Orthorhombic NbZr3C2Ge2 from first principles

This crystal was built from SnSi3C2Ge2 (Cmm2; itself made from SiGe by substitution) by replacing Sn by Pb, then replacing Si by Zr, then replacing Pb by Nb.

How was it computed?
Structure relaxed by r2SCAN in the program VASP. Also run on that structure: TPSS (VASP). Relaxed separately: PBE (VASP) and the machine-learned potential SevenNet-0.

Computing times, on virtual CPUs of a shared server
Method | k-points | One run
r2SCAN (VASP) | 8×8×7 | 3 min on 4 CPUs
PBE (VASP) | 8×8×7 | 5.1 min on 2 CPUs
TPSS (VASP) | 8×8×7 | 5.6 min on 2 CPUs
SevenNet-0 | n/a | under 1 s on 1 CPU
One run is the wall time to compute the 8-atom cell from scratch, at fixed geometry with those k-points, plus any analysis of its bands, orbitals and charges, which differs between methods.

The cell's proportions changed by 30% as it relaxed. A machine-learned potential finds that this structure, once disturbed, distorts and gains at least 196 meV per atom. The density of states is a broadened average over interpolated bands, and can be 20% or more from the value at the Fermi level itself. The formation energy's elemental references include diamond-cubic C.

What does the calculation predict?
Property | Method and value
Formation energy (eV/atom) | r2SCAN gives −0.180, PBE gives −0.090, SevenNet-0 gives −0.185
Volume per atom (Å³) | r2SCAN gives 20.26, PBE gives 20.37, SevenNet-0 gives 20.31
Density of states at E_F (states/eV per atom) | r2SCAN gives 0.48, PBE gives 0.56, TPSS gives 0.55

It has no band gap in r2SCAN, and the states at the Fermi level are mainly Zr d and Ge p.

What is known of its stability?
At 0 K, SevenNet-0 finds it unstable, with imaginary vibration at the zone centre (down to 50i cm⁻¹).

Where are the atoms?
The crystal is orthorhombic (Cmm2). Its primitive cell in extended XYZ format, in Å:
8
Lattice="0 3.5579 3.5718 0 3.5579 -3.5718 -6.3767 0 0" pbc="T T T"
C -4.731 3.558 -1.696
C -4.731 3.558 1.696
Zr -5.903 1.779 -1.786
Zr -3.431 3.558 0
Zr -5.903 1.779 1.786
Ge -1.637 1.279 0
Ge -1.637 5.837 0
Nb -3.913 0 0